Computed properties of Li2Sr2PBi (P-6m2)

Li2Sr2PBi was derived from Li2Sr2PAs (P-6m2) by replacing As by Bi.

Method
HSE06: hybrid DFT (VASP), gave the structure
r2SCAN: meta-GGA DFT (VASP), relaxed for itself
PET-OMat-S: machine-learned potential, relaxed for itself
rSCAN: meta-GGA DFT (GPAW), at the HSE06 geometry

Computing times, on virtual CPUs of a shared AMD EPYC server
Method | k-points | One run
HSE06 (VASP) | 5×5×3 | not given
r2SCAN (VASP) | 7×7×4 | not given
rSCAN (GPAW) | 7×7×4 | 2.8 min on 2 CPUs
rMGGAC (VASP) | 7×7×4 | not given
DD-r2SCANH (VASP) | 4×4×2 | not given
PET-OMat-S | n/a | under 1 s on 1 CPU
One run is the wall time to compute the 6-atom cell from scratch, at fixed geometry with those k-points, plus any analysis of its bands, orbitals and charges, which differs between methods. One run of DD-r2SCANH (VASP) leaves out the run for its permittivity. Semilocal runs correct the energies, forces and stresses of HSE06 (VASP) for a coarse k-mesh, and a single run's time leaves them out.

Spin-orbit coupling is left out of the properties listed below, though the crystal holds Bi. The formation energy's elemental references include orthorhombic P.

Properties
Property | Method and value
Band gap (eV) | HSE06 gives 1.41, r2SCAN gives 1.22, rSCAN gives 1.16
Formation energy (eV/atom) | HSE06 gives −0.971, r2SCAN gives −1.034, PET-OMat-S gives −0.849
Volume per atom (Å³) | HSE06 gives 25.73, r2SCAN gives 25.84, PET-OMat-S gives 26.12
Bulk modulus (GPa) | PET-OMat-S gives 35
Harmonic-mean electron mass (m_e) | r2SCAN gives 0.414
Harmonic-mean hole mass (m_e) | r2SCAN gives 0.25
Shear modulus (GPa) | PET-OMat-S gives 27

In HSE06 the gap is indirect; the valence edge is mainly Bi p. Local-orbital PBEsol in the program SIESTA disagrees on the band gap, giving 0.77 eV. All-electron PBEsol in the program FLEUR disagrees on the band gap, giving 0.78 eV.

Stability
At 0 K, PBEsol in the program GPAW finds it unstable, with imaginary vibration at the zone centre (down to 29i cm⁻¹), though PBEsol in the program VASP finds no imaginary vibration at the zone centre.

Structure
Hexagonal, P-6m2 (No. 187), with a = 4.619 Å, c = 8.355 Å
Li 1a (0, 0, 0), 1d (1/3, 2/3, 1/2)
P 1c (1/3, 2/3, 0)
Bi 1b (0, 0, 1/2)
Sr 2i (2/3, 1/3, 0.234)